RuNb3CrN5 (Imm2)

This crystal was derived from TiNb3CrN5 (Imm2; itself made from NbN by substitution) by replacing Ti by Ru.

How was it computed?
We optimised the atoms and lattice with plane-wave r2SCAN in VASP, keeping the symmetry. For comparison we relaxed it with PBEsol (VASP).

Computing times, on virtual CPUs of a shared AMD EPYC server
Method | k-points | One run
r2SCAN (VASP) | 10×10×10 | not given
PBEsol (VASP) | 10×10×10 | not given
SCAN+rVV10 (VASP) | 10×10×10 | not given
HSE06 (VASP) | 5×5×5 | not given
PBEsol+DMFT (w2dynamics) | 12×12×12 | 28 min on 16 CPUs
One run is the wall time to compute the 10-atom cell from scratch, at fixed geometry with those k-points, plus any analysis of its bands, orbitals and charges, which differs between methods. DMFT's k-points and times are for primitive cells, which can have fewer atoms, and one run covers its bands and all the iterations of its loop.

A machine-learned potential finds that this structure, once disturbed, distorts and gains at least 14 meV per atom. r2SCAN tends to overstate a metal's moments. The density of states is a broadened average over interpolated bands, and can be 20% or more from the value at the Fermi level itself. The spins were started parallel, and another order may lie lower.

Where are the atoms?
The crystal is orthorhombic (Imm2). Its primitive cell in JSON:
{"lattice_angstrom": [[-3.0816, 0.0, 0.0], [0.0, 4.265, 0.0], [1.5408, -2.1325, -7.8308]], "species": ["N", "N", "N", "N", "N", "Ru", "Cr", "Nb", "Nb", "Nb"], "fractional": [[0.9927, 0.9927, 0.9853], [0.6101, 0.6101, 0.2201], [0.2042, 0.2042, 0.4083], [0.7913, 0.7913, 0.5827], [0.4076, 0.4076, 0.8153], [0.3825, 0.8825, 0.765], [0.1994, 0.6994, 0.3988], [0.0082, 0.5082, 0.0164], [0.597, 0.097, 0.194], [0.807, 0.307, 0.614]]}

What does the calculation predict?
Formation energy (eV/atom): r2SCAN gives −0.786, PBEsol gives −0.756
Spin moment per atom (μB): r2SCAN gives 0.34, PBEsol gives 0.28
Volume per atom (Å³): r2SCAN gives 10.29, PBEsol gives 10.00
Density of states at E_F (states/eV per atom): r2SCAN gives 0.38, PBEsol gives 0.47

It has no band gap in r2SCAN. The machine-learned potential SevenNet-l3i5 disagrees on the formation energy, giving −0.519 eV/atom. Dynamical mean-field theory (PBEsol+DMFT in w2dynamics; U = 5.7 eV and J = 0.7 eV on Cr d; U = 3.1 eV and J = 0.48 eV on Nb d; U = 4.8 eV and J = 0.62 eV on Ru d; a static U of 6 eV on N p) describes the paramagnet at 600 K. Such results depend on U and J, and some true Mott insulators stay metals. The paramagnet is a bad metal, in which d electrons of Cr scatter too strongly to form quasiparticles, so it has no mass enhancement. It has unscreened d moments of up to 2.8 μB.

What is known of its stability?
At 0 K, the machine-learned potential SevenNet-l3i5 finds it unstable, with imaginary vibration at the zone centre (down to 161i cm⁻¹).